Relaxed structures: BaAs2O6

In BaAs2O6, every As atom was replaced by P, Sb or Bi. Each began in the structure of BaAs2O6, and the atoms and the lattice relaxed within its symmetry.

BaAs2O6 (C2/c), relaxed in r2SCAN (VASP):
{"group": "C2/c", "cell": {"a": 7.368, "b": 17.836, "c": 4.999, "beta": 128.69}, "sites": [["As", "4e", 0, 0.3115, 0.25], ["As", "4e", 0, 0.4655, 0.25], ["Ba", "4e", 0, 0.1437, 0.75], ["O", "8f", 0.147, 0.2671, 0.1482], ["O", "8f", 0.1782, 0.4695, 0.1074], ["O", "8f", 0.1838, 0.3843, 0.5388]]}

BaP2O6 (C2/c), relaxed in PBEsol (VASP):
{"group": "C2/c", "cell": {"a": 7.029, "b": 17.192, "c": 4.653, "beta": 125.61}, "sites": [["Ba", "4e", 0, 0.1453, 0.75], ["O", "8f", 0.1241, 0.2746, 0.1286], ["O", "8f", 0.1661, 0.4707, 0.09], ["O", "8f", 0.174, 0.3871, 0.5207], ["P", "4e", 0, 0.3195, 0.25], ["P", "4e", 0, 0.4668, 0.25]]}

BaSb2O6 (started in C2/c), relaxed in PBEsol (VASP) (doubtful: it relaxed to a cell whose proportions differ from the given one's by over 8%):
{"group": "Fddd", "origin": 2, "cell": {"a": 7.672, "b": 7.879, "c": 18.393}, "sites": [["Ba", "8a", 0.125, 0.125, 0.125], ["O", "16e", 0.0386, 0.375, 0.875], ["O", "32h", 0.0874, 0.3737, 0.0256], ["Sb", "16g", 0.125, 0.125, 0.54]]}

BaBi2O6 (started in C2/c), relaxed in PBEsol (VASP) (doubtful: it relaxed to a cell whose proportions differ from the given one's by over 8%):
{"group": "Fddd", "origin": 2, "cell": {"a": 7.947, "b": 8.099, "c": 19.317}, "sites": [["Ba", "8a", 0.125, 0.125, 0.125], ["Bi", "16g", 0.125, 0.125, 0.5404], ["O", "16e", 0.0451, 0.375, 0.875], ["O", "32h", 0.0873, 0.3669, 0.0275]]}

BaP2O6 (C2/c), held on the lattice of BaAs2O6, relaxed in r2SCAN (VASP):
{"group": "C2/c", "cell": {"a": 7.367, "b": 17.836, "c": 5.0, "beta": 128.7}, "sites": [["Ba", "4e", 0, 0.1509, 0.75], ["O", "8f", 0.1082, 0.2835, 0.1268], ["O", "8f", 0.1616, 0.471, 0.0899], ["O", "8f", 0.1757, 0.3923, 0.5125], ["P", "4e", 0, 0.3276, 0.25], ["P", "4e", 0, 0.4707, 0.25]]}

BaP2O6 (C2/c), held on the lattice of BaAs2O6, relaxed in PBEsol (VASP):
{"group": "C2/c", "cell": {"a": 7.35, "b": 17.768, "c": 5.024, "beta": 129.42}, "sites": [["Ba", "4e", 0, 0.1513, 0.75], ["O", "8f", 0.1102, 0.2822, 0.1279], ["O", "8f", 0.1647, 0.4705, 0.095], ["O", "8f", 0.1794, 0.3919, 0.5175], ["P", "4e", 0, 0.3265, 0.25], ["P", "4e", 0, 0.4705, 0.25]]}
